Crystal record: Ag3BiTe4 (I4/mmm)

This crystal was built from In3BiTe4 (I4/mmm) by replacing In by Ag.

Our DFT code relaxed the cell in r2SCAN, with our DFT code's soft PAW datasets, plane waves to 500 eV, Gaussian smearing of 0.1 eV. A copy was also relaxed with the hybrid HSE06 (our DFT code) and PBEsol (our DFT code).

Computing times, on virtual CPUs of a shared AMD EPYC server
Method | k-points | One run
r2SCAN (our DFT code) | 8×8×8 | 95 s on 1 CPU
PBEsol (our DFT code) | 8×8×8 | 62 s on 1 CPU
mBEEF (VASP) | 8×8×8 | not given
r2SCAN+SOC (our DFT code) | 8×8×8 | 64 s on 4 CPUs
HSE06 (our DFT code) | 7×7×7 | 41 s on 12 CPUs
One run is the wall time to compute the 8-atom cell from scratch, at fixed geometry with those k-points, plus any analysis of its bands, orbitals and charges, which differs between methods.

A machine-learned potential finds that this structure, once disturbed, distorts and gains at least 30 meV per atom. HSE06 tends to make a metal's bands too wide and its moments too large, so a GGA is often nearer to measurement. The density of states is a broadened average over interpolated bands, and can be 20% or more from the value at the Fermi level itself.

The crystal is tetragonal (I4/mmm). Its primitive cell in POSCAR format:
Ag3BiTe4
1.0
-3.0244 3.0244 5.9653
3.0244 -3.0244 5.9653
3.0244 3.0244 -5.9653
Ag Te Bi
3 4 1
Direct
0.5 0.5 0
0.75 0.25 0.5
0.25 0.75 0.5
0.5 0 0.5
0 0.5 0.5
0.258 0.258 0
0.742 0.742 0
0 0 0

Property | Method and value
Formation energy (eV/atom) | r2SCAN gives −0.050, HSE06 gives −0.045, PBEsol gives −0.014
Volume per atom (Å³) | r2SCAN gives 27.28, HSE06 gives 27.11, PBEsol gives 26.03
Bulk modulus (GPa) | PBEsol gives 65
Density of states at E_F (states/eV per atom) | r2SCAN gives 0.57, HSE06 gives 0.49, PBEsol gives 0.53
Shear modulus (GPa) | PBEsol gives 20
Debye temperature from elasticity (K) | PBEsol gives 176

It has no band gap in r2SCAN, and the states at the Fermi level are mainly Te p. It has none in HSE06 either.

At 0 K, r2SCAN finds no imaginary vibration at the zone centre, though the machine-learned potential PET-OMat-S finds it unstable, with imaginary vibration in a supercell of 64 atoms (down to 51i cm⁻¹).